Relaxed structures from a DFT study of Ru on Si's site in SiC (F-43m); neutral

They can include metastable forms, forms that only their symmetry keeps from distorting, and reference structures, such as a clean host or a free molecule. Many lattices were held, and may come from another functional.

A supercell with the defect (32 C, 1 Ru and 31 Si atoms), relaxed in r2SCAN:
64
Lattice="0 8.7081 0 -8.7081 0 0 0 0 8.7081" pbc="T T T"
Si -4.354 0 0
Ru 0 0 0
Si -2.193 2.194 0.005
Si -4.354 4.354 0
Si 0 4.354 0
Si -6.514 6.515 0.005
C -7.559 1.149 1.149
C -3.269 1.091 1.091
C -5.433 3.275 1.091
C -1.091 3.27 1.091
C -7.617 5.439 1.091
C -3.274 5.434 1.091
C -5.439 7.618 1.091
C -1.149 7.56 1.149
Si -2.193 0.005 2.194
Si -4.355 2.18 2.179
Si -0.005 2.194 2.194
Si -6.529 4.354 2.179
Si -2.179 4.355 2.179
Si -8.703 6.515 2.194
Si -4.353 6.529 2.179
Si -6.514 8.704 2.194
C -5.433 1.092 3.275
C -1.091 1.091 3.27
C -7.617 3.275 3.275
C -3.266 3.267 3.266
C -5.442 5.442 3.266
C -1.091 5.434 3.275
C -7.617 7.618 3.27
C -3.274 7.617 3.275
Si -4.354 0 4.354
Si 0 0 4.354
Si -6.529 2.18 4.353
Si -2.179 2.18 4.355
Si -4.354 4.354 4.354
Si 0 4.354 4.354
Si -6.529 6.529 4.355
Si -2.179 6.529 4.353
C -7.617 1.091 5.439
C -3.274 1.092 5.434
C -5.442 3.267 5.442
C -1.091 3.275 5.434
C -7.617 5.434 5.434
C -3.266 5.442 5.442
C -5.433 7.617 5.434
C -1.091 7.618 5.439
Si -6.514 0.005 6.515
Si -8.703 2.194 6.515
Si -4.353 2.18 6.529
Si -6.529 4.355 6.529
Si -2.179 4.354 6.529
Si -4.355 6.529 6.529
Si -0.005 6.515 6.515
Si -2.193 8.704 6.515
C -5.439 1.091 7.618
C -1.149 1.149 7.559
C -7.617 3.27 7.618
C -3.274 3.275 7.617
C -5.433 5.434 7.617
C -1.091 5.439 7.618
C -7.559 7.56 7.559
C -3.269 7.618 7.618
Si -6.515 2.194 8.703
Si -2.193 6.515 8.703

A supercell with the defect (108 C, 1 Ru and 107 Si atoms), relaxed in r2SCAN:
216
Lattice="0 13.0622 0 -13.0622 0 0 0 0 13.0622" pbc="T T T"
Si -8.708 0 0
Si -4.354 0 0
Si -6.531 2.178 0
Si -2.195 2.196 0.005
Si -8.701 4.361 0
Si -4.361 4.361 0.001
Si 0 4.354 0
Si -10.884 6.531 0
Si -6.531 6.531 0.001
Si -2.178 6.531 0
Si -8.701 8.701 0.001
Si -4.361 8.701 0
Si 0 8.708 0
Si -10.866 10.867 0.005
Si -6.531 10.884 0
Ru -0.002 13.061 0.002
C -7.62 1.089 1.089
C -3.27 1.091 1.092
C -11.912 1.151 1.15
C -9.783 3.279 1.091
C -5.445 3.268 1.09
C -1.092 3.27 1.092
C -11.973 5.442 1.089
C -7.617 5.446 1.089
C -3.268 5.445 1.09
C -9.795 7.617 1.09
C -5.446 7.616 1.09
C -1.089 7.62 1.089
C -11.971 9.792 1.092
C -7.618 9.794 1.09
C -3.279 9.783 1.092
C -9.792 11.971 1.091
C -5.443 11.973 1.089
C -1.151 11.911 1.151
Si -6.531 0 2.178
Si -2.196 0.005 2.196
Si -8.704 2.18 2.179
Si -4.358 2.18 2.179
Si -0.005 2.196 2.195
Si -10.883 4.358 2.179
Si -6.531 4.356 2.178
Si -2.18 4.358 2.18
Si -8.706 6.531 2.178
Si -4.356 6.531 2.178
Si 0 6.531 2.178
Si -10.883 8.704 2.179
Si -6.531 8.706 2.178
Si -2.179 8.704 2.179
Si -13.058 10.866 2.196
Si -8.704 10.883 2.18
Si -4.358 10.883 2.179
Si -10.866 13.057 2.195
C -9.783 1.092 3.279
C -5.445 1.089 3.268
C -1.092 1.091 3.27
C -11.971 3.279 3.279
C -7.618 3.268 3.268
C -3.267 3.267 3.267
C -9.795 5.444 3.268
C -5.443 5.443 3.267
C -1.09 5.445 3.268
C -11.973 7.617 3.268
C -7.619 7.619 3.267
C -3.268 7.618 3.268
C -9.795 9.795 3.267
C -5.444 9.794 3.268
C -1.092 9.783 3.279
C -11.971 11.971 3.27
C -7.618 11.972 3.268
C -3.279 11.971 3.279
Si -8.701 -0.001 4.361
Si -4.361 0 4.361
Si 0 0 4.354
Si -10.883 2.18 4.358
Si -6.531 2.179 4.356
Si -2.179 2.18 4.358
Si -8.707 4.355 4.355
Si -4.355 4.355 4.355
Si -0.001 4.361 4.361
Si -10.884 6.531 4.356
Si -6.531 6.531 4.355
Si -2.178 6.531 4.356
Si -8.707 8.707 4.355
Si -4.355 8.707 4.355
Si 0 8.701 4.361
Si -10.883 10.883 4.358
Si -6.531 10.884 4.356
Si -2.179 10.883 4.358
C -11.973 1.089 5.443
C -7.616 1.089 5.446
C -3.268 1.089 5.445
C -9.795 3.268 5.444
C -5.443 3.267 5.443
C -1.09 3.268 5.445
C -11.973 5.446 5.446
C -7.619 5.443 5.443
C -3.267 5.443 5.443
C -9.795 7.619 5.443
C -5.443 7.619 5.443
C -1.09 7.616 5.446
C -11.973 9.794 5.445
C -7.619 9.795 5.443
C -3.268 9.794 5.444
C -9.795 11.972 5.445
C -5.446 11.973 5.446
C -1.089 11.973 5.443
Si -10.884 0 6.531
Si -6.531 -0.001 6.531
Si -2.178 0 6.531
Si -8.706 2.179 6.531
Si -4.356 2.179 6.531
Si 0 2.178 6.531
Si -10.884 4.356 6.531
Si -6.531 4.355 6.531
Si -2.178 4.356 6.531
Si -8.707 6.531 6.531
Si -4.355 6.531 6.531
Si -0.001 6.531 6.531
Si -10.884 8.707 6.531
Si -6.531 8.707 6.531
Si -2.178 8.706 6.531
Si -8.706 10.884 6.531
Si -4.356 10.884 6.531
Si 0 10.884 6.531
C -9.794 1.089 7.618
C -5.446 1.089 7.616
C -1.089 1.089 7.62
C -11.973 3.268 7.618
C -7.619 3.267 7.619
C -3.268 3.268 7.618
C -9.795 5.443 7.619
C -5.443 5.443 7.619
C -1.089 5.446 7.617
C -11.973 7.616 7.616
C -7.619 7.619 7.619
C -3.267 7.619 7.619
C -9.795 9.795 7.618
C -5.443 9.795 7.619
C -1.09 9.794 7.618
C -11.973 11.973 7.62
C -7.617 11.973 7.617
C -3.268 11.972 7.618
Si -8.701 0 8.701
Si -4.361 -0.001 8.701
Si 0 0 8.708
Si -10.883 2.18 8.704
Si -6.531 2.179 8.706
Si -2.179 2.18 8.704
Si -8.707 4.355 8.707
Si -4.355 4.355 8.707
Si 0 4.361 8.701
Si -10.884 6.531 8.706
Si -6.531 6.531 8.707
Si -2.178 6.531 8.706
Si -8.707 8.707 8.707
Si -4.355 8.707 8.707
Si -0.001 8.701 8.701
Si -10.883 10.883 8.704
Si -6.531 10.884 8.706
Si -2.18 10.883 8.704
C -11.971 1.091 9.792
C -7.618 1.089 9.794
C -3.279 1.092 9.783
C -9.795 3.267 9.795
C -5.444 3.268 9.795
C -1.091 3.279 9.783
C -11.973 5.445 9.794
C -7.619 5.443 9.795
C -3.268 5.444 9.795
C -9.795 7.618 9.795
C -5.443 7.619 9.795
C -1.09 7.617 9.795
C -11.971 9.783 9.783
C -7.618 9.795 9.795
C -3.267 9.795 9.795
C -9.783 11.971 9.783
C -5.445 11.972 9.795
C -1.092 11.971 9.792
Si -10.866 0.005 10.866
Si -6.531 0 10.884
Si -13.058 2.196 10.866
Si -8.704 2.18 10.883
Si -4.358 2.18 10.883
Si -10.883 4.358 10.883
Si -6.531 4.356 10.884
Si -2.179 4.358 10.883
Si -8.706 6.531 10.884
Si -4.356 6.531 10.884
Si 0 6.531 10.884
Si -10.883 8.704 10.883
Si -6.531 8.707 10.884
Si -2.179 8.704 10.883
Si -8.704 10.883 10.883
Si -4.358 10.883 10.883
Si -0.005 10.867 10.866
Si -2.195 13.057 10.866
C -1.15 1.151 11.912
C -11.912 11.912 11.912
C -9.792 1.091 11.971
C -5.443 1.089 11.973
C -11.971 3.27 11.971
C -7.618 3.268 11.973
C -3.279 3.279 11.971
C -9.794 5.445 11.973
C -5.446 5.446 11.973
C -1.089 5.442 11.973
C -11.973 7.62 11.973
C -7.616 7.616 11.973
C -3.268 7.617 11.973
C -9.783 9.783 11.971
C -5.445 9.794 11.973
C -1.092 9.792 11.971
C -7.62 11.973 11.973
C -3.27 11.971 11.971
Si -10.866 2.196 13.058
Si -2.196 10.866 13.058

A supercell with the defect (32 C, 1 Ru and 31 Si atoms), relaxed in HSE06 with r2SCAN's correction to the forces for the k-mesh:
64
Lattice="0 8.6873 0 -8.6873 0 0 0 0 8.6873" pbc="T T T"
Si -4.343 0.001 -0.001
Si -2.188 2.189 0.004
Si 0.001 4.345 -0.001
Si -6.499 6.5 0.004
C -7.546 1.141 1.144
C -3.263 1.087 1.089
C -5.422 3.266 1.089
C -1.089 3.261 1.089
C -7.6 5.424 1.089
C -3.267 5.42 1.089
C -1.142 7.545 1.142
C -5.427 7.598 1.089
Si -2.187 0.006 2.187
Si -4.344 2.175 2.173
Si -0.004 2.189 2.188
Si -6.513 4.344 2.173
Si -2.173 4.346 2.173
Si -8.682 6.501 2.187
Si -4.342 6.514 2.173
Si -6.499 8.683 2.188
C -5.422 1.088 3.267
C -1.089 1.087 3.263
C -7.6 3.265 3.267
C -3.26 3.258 3.259
C -5.43 5.428 3.259
C -1.089 5.42 3.267
C -7.6 7.598 3.263
C -3.267 7.598 3.267
Si -4.343 0.001 4.343
Si 0.001 0.001 4.343
Si -6.512 2.175 4.342
Si -2.173 2.175 4.344
Si -8.686 4.345 4.343
Si -4.343 4.345 4.343
Si -6.513 6.514 4.344
Si -2.173 6.514 4.342
C -7.6 1.087 5.426
C -3.267 1.088 5.422
C -5.43 3.258 5.43
C -1.089 3.266 5.422
C -7.6 5.42 5.422
C -3.259 5.428 5.43
C -5.422 7.598 5.422
C -1.089 7.598 5.427
Si -6.498 0.006 6.498
Si -8.681 2.189 6.498
Si -4.342 2.175 6.512
Si -6.512 4.346 6.512
Si -2.173 4.344 6.513
Si -4.344 6.514 6.513
Si -0.004 6.5 6.499
Si -2.188 8.683 6.499
C -1.144 1.141 7.546
C -7.546 7.543 7.546
C -5.426 1.087 7.6
C -7.6 3.261 7.6
C -3.267 3.265 7.6
C -5.422 5.42 7.6
C -1.089 5.424 7.6
C -3.263 7.598 7.6
Ru -8.684 0.003 8.684
Si -6.498 2.189 8.681
Si -4.343 4.345 8.686
Si -2.187 6.501 8.682

A supercell with the defect (32 C, 1 Ru and 31 Si atoms), relaxed in PBEsol with r2SCAN's correction to the forces for the k-mesh:
64
Lattice="0 8.7165 0 -8.7165 0 0 0 0 8.7165" pbc="T T T"
Si -2.193 2.195 0.007
Si -6.521 6.523 0.007
C -7.577 1.14 1.141
C -3.274 1.091 1.093
C -5.441 3.276 1.093
C -1.093 3.272 1.093
C -7.626 5.442 1.093
C -3.277 5.439 1.093
C -5.444 7.624 1.093
C -1.142 7.575 1.141
Si -2.193 0.009 2.193
Si -4.359 2.182 2.18
Si -0.007 2.195 2.193
Si -6.534 4.358 2.18
Si -2.18 4.361 2.18
Si -8.708 6.523 2.193
Si -4.356 6.536 2.18
Si -6.521 8.71 2.193
C -5.441 1.091 3.277
C -1.093 1.091 3.274
C -7.625 3.276 3.277
C -3.27 3.268 3.27
C -5.448 5.446 3.27
C -1.093 5.439 3.277
C -7.626 7.624 3.274
C -3.277 7.623 3.277
Si -8.716 0.001 4.357
Si -4.357 0.001 4.357
Si -6.534 2.182 4.356
Si -2.18 2.182 4.359
Si -8.716 4.359 4.357
Si -4.357 4.359 4.357
Si -6.534 6.536 4.359
Si -2.18 6.536 4.356
C -7.626 1.091 5.444
C -3.277 1.091 5.441
C -5.448 3.268 5.448
C -1.093 3.276 5.441
C -7.625 5.439 5.441
C -3.27 5.446 5.448
C -5.441 7.623 5.441
C -1.093 7.624 5.444
Si -6.521 0.009 6.521
Si -8.708 2.195 6.521
Si -4.356 2.182 6.534
Si -6.534 4.361 6.534
Si -2.18 4.358 6.534
Si -4.359 6.536 6.534
Si -0.007 6.523 6.521
Si -2.193 8.71 6.521
C -5.444 1.091 7.626
C -1.142 1.14 7.577
C -7.626 3.272 7.626
C -3.277 3.276 7.625
C -5.441 5.439 7.625
C -1.093 5.442 7.626
C -7.577 7.575 7.577
C -3.274 7.624 7.626
Ru -8.716 0.001 8.716
Si -4.357 0.001 8.716
Si -6.521 2.195 8.708
Si -8.716 4.359 8.716
Si -4.357 4.359 8.716
Si -2.193 6.523 8.708
